Relaxed structures: Sc2CuGa3

In Sc2CuGa3, a fraction x of the Cu atoms was replaced by Ag. Every composition used one cell of 12 atoms with 2 of these sites, and the atoms and the lattice relaxed.

Sc2CuGa3 (Pmm2), relaxed in r2SCAN (our DFT code):
{"group": "Pmm2", "cell": {"a": 3.272, "b": 4.247, "c": 7.346}, "sites": [["Cu", "1c", 0.5, 0, 0.3267], ["Ga", "1c", 0.5, 0, 0.6529], ["Ga", "1d", 0.5, 0.5, 0.1733], ["Ga", "1d", 0.5, 0.5, 0.8332], ["Sc", "1a", 0, 0, 0.9997], ["Sc", "1b", 0, 0.5, 0.4952]]}

Sc2CuGa3 (Pmm2), relaxed in PBEsol (our DFT code):
{"group": "Pmm2", "cell": {"a": 3.211, "b": 4.234, "c": 7.329}, "sites": [["Cu", "1c", 0.5, 0, 0.3268], ["Ga", "1c", 0.5, 0, 0.6529], ["Ga", "1d", 0.5, 0.5, 0.1732], ["Ga", "1d", 0.5, 0.5, 0.8332], ["Sc", "1a", 0, 0, 0.9999], ["Sc", "1b", 0, 0.5, 0.4951]]}

Sc2CuGa3 (Pmm2), relaxed in BEEF-vdW (VASP):
{"group": "Pmm2", "cell": {"a": 3.238, "b": 4.33, "c": 7.49}, "sites": [["Cu", "1a", 0, 0, 0.3261], ["Ga", "1a", 0, 0, 0.6526], ["Ga", "1b", 0, 0.5, 0.1736], ["Ga", "1b", 0, 0.5, 0.8337], ["Sc", "1c", 0.5, 0, 0.9975], ["Sc", "1d", 0.5, 0.5, 0.4976]]}

Sc2CuGa3 (Pmm2), relaxed in HSE06 (our DFT code):
{"group": "Pmm2", "cell": {"a": 3.257, "b": 4.288, "c": 7.413}, "sites": [["Cu", "1a", 0, 0, 0.3264], ["Ga", "1a", 0, 0, 0.6526], ["Ga", "1b", 0, 0.5, 0.1736], ["Ga", "1b", 0, 0.5, 0.8337], ["Sc", "1c", 0.5, 0, 0.9971], ["Sc", "1d", 0.5, 0.5, 0.4977]]}

Sc4CuAgGa6 (Fmm2), relaxed in PBEsol (our DFT code):
{"group": "Fmm2", "cell": {"a": 6.39, "b": 8.62, "c": 14.887}, "sites": [["Ag", "4a", 0, 0, 0.0872], ["Cu", "4a", 0, 0, 0.5856], ["Ga", "4a", 0, 0, 0.424], ["Ga", "4a", 0, 0, 0.9182], ["Ga", "8c", 0, 0.241, 0.6654], ["Ga", "8c", 0, 0.2483, 0.3335], ["Sc", "8b", 0.25, 0.25, 0.4995], ["Sc", "8d", 0.2498, 0, 0.7536]]}

Sc4CuAgGa6 (Fmm2), relaxed in BEEF-vdW (VASP):
{"group": "Fmm2", "cell": {"a": 6.443, "b": 8.824, "c": 15.233}, "sites": [["Ag", "4a", 0, 0, 0.0878], ["Cu", "4a", 0, 0, 0.5857], ["Ga", "4a", 0, 0, 0.424], ["Ga", "4a", 0, 0, 0.9184], ["Ga", "8c", 0, 0.2405, 0.6652], ["Ga", "8c", 0, 0.2483, 0.3333], ["Sc", "8b", 0.25, 0.25, 0.498], ["Sc", "8d", 0.2495, 0, 0.755]]}

Sc4CuAgGa6 (Fmm2), relaxed in HSE06 (our DFT code):
{"group": "Fmm2", "cell": {"a": 6.484, "b": 8.717, "c": 15.057}, "sites": [["Ag", "4a", 0, 0, 0.0876], ["Cu", "4a", 0, 0, 0.5857], ["Ga", "4a", 0, 0, 0.4238], ["Ga", "4a", 0, 0, 0.9187], ["Ga", "8c", 0, 0.2414, 0.6652], ["Ga", "8c", 0, 0.2486, 0.3332], ["Sc", "8b", 0.25, 0.25, 0.4983], ["Sc", "8d", 0.2495, 0, 0.7548]]}

Sc2AgGa3 (Pmm2), relaxed in PBEsol (our DFT code):
{"group": "Pmm2", "cell": {"a": 3.179, "b": 4.375, "c": 7.568}, "sites": [["Ag", "1c", 0.5, 0, 0.3281], ["Ga", "1c", 0.5, 0, 0.6631], ["Ga", "1d", 0.5, 0.5, 0.1631], ["Ga", "1d", 0.5, 0.5, 0.832], ["Sc", "1a", 0, 0, 0.9883], ["Sc", "1b", 0, 0.5, 0.5065]]}

Sc2AgGa3 (Pmm2), relaxed in BEEF-vdW (VASP):
{"group": "Pmm2", "cell": {"a": 3.209, "b": 4.484, "c": 7.748}, "sites": [["Ag", "1c", 0.5, 0, 0.3275], ["Ga", "1c", 0.5, 0, 0.6632], ["Ga", "1d", 0.5, 0.5, 0.1627], ["Ga", "1d", 0.5, 0.5, 0.8321], ["Sc", "1a", 0, 0, 0.9858], ["Sc", "1b", 0, 0.5, 0.5098]]}

Sc2AgGa3 (Pmm2), relaxed in HSE06 (our DFT code):
{"group": "Pmm2", "cell": {"a": 3.229, "b": 4.421, "c": 7.649}, "sites": [["Ag", "1c", 0.5, 0, 0.3276], ["Ga", "1c", 0.5, 0, 0.6625], ["Ga", "1d", 0.5, 0.5, 0.1635], ["Ga", "1d", 0.5, 0.5, 0.8325], ["Sc", "1a", 0, 0, 0.9865], ["Sc", "1b", 0, 0.5, 0.5085]]}
